Relaxed structures: AlBN2

Shear strain was applied to AlBN2 between [010] and [100]. The strain is the decrease of the right angle between them, in hundredths of a radian. Indices refer to the conventional cell of the ordered crystal (Pm). Only the atoms relaxed in the strained cells.

AlBN2 (Pm), relaxed in LDA (VASP):
{"group": "Pm", "cell": {"a": 3.099, "b": 2.765, "c": 4.351, "beta": 100.02}, "sites": [["Al", "1a", 0.1124, 0, 0.9506], ["B", "1b", 0.455, 0.5, 0.4995], ["N", "1a", 0.5575, 0, 0.6784], ["N", "1b", 0.2048, 0.5, 0.2066]]}

AlBN2 (Pm), +1.8% shear strain between [010] and [100], relaxed in rev-vdW-DF2 (Quantum ESPRESSO):
4
Lattice="0.0282 3.1422 0.0016 -2.7967 -0.0252 0 -0.0202 -2.2498 4.3573" pbc="T T T"
Al -2.79 0.387 0.215
N 0.015 2.017 1.392
B -1.385 1.841 2.18
N -1.411 -1.774 3.472

AlBN2 (Pm), +1.8% shear strain between [010] and [100], relaxed in LDA (VASP):
4
Lattice="0.0279 3.0983 -0.0432 -2.7654 -0.0248 0.0003 -0.02 -2.2805 4.317" pbc="T T T"
Al -2.758 0.364 0.207
N 0.014 1.99 1.35
B -1.369 1.806 2.119
N -1.368 1.272 3.382

AlBN2 (Pm), +3.6% shear strain between [010] and [100], relaxed in rev-vdW-DF2 (Quantum ESPRESSO):
4
Lattice="0.0565 3.1422 0.0016 -2.7967 -0.0504 0 -0.0405 -2.2498 4.3573" pbc="T T T"
Al -2.782 0.362 0.215
N 0.029 2.017 1.392
B -1.371 1.828 2.18
N -1.424 -1.786 3.472

AlBN2 (Pm), +3.6% shear strain between [010] and [100], relaxed in LDA (VASP):
4
Lattice="0.0559 3.0983 -0.0432 -2.7654 -0.0497 0.0007 -0.04 -2.2805 4.317" pbc="T T T"
Al -2.751 0.339 0.207
N 0.028 1.989 1.35
B -1.355 1.793 2.12
N -1.352 1.26 3.383

AlBN2 (Pm), +5.4% shear strain between [010] and [100], relaxed in rev-vdW-DF2 (Quantum ESPRESSO):
4
Lattice="0.0847 3.1422 0.0016 -2.7967 -0.0756 0 -0.0607 -2.2498 4.3573" pbc="T T T"
Al -2.775 0.336 0.214
N 0.044 2.016 1.392
B -1.357 1.815 2.179
N -1.438 -1.797 3.472

AlBN2 (Pm), +5.4% shear strain between [010] and [100], relaxed in LDA (VASP):
4
Lattice="0.0838 3.0983 -0.0432 -2.7654 -0.0745 0.001 -0.06 -2.2805 4.317" pbc="T T T"
Al -2.743 0.313 0.207
N 0.042 1.989 1.35
B -1.342 1.781 2.12
N -1.337 1.25 3.383
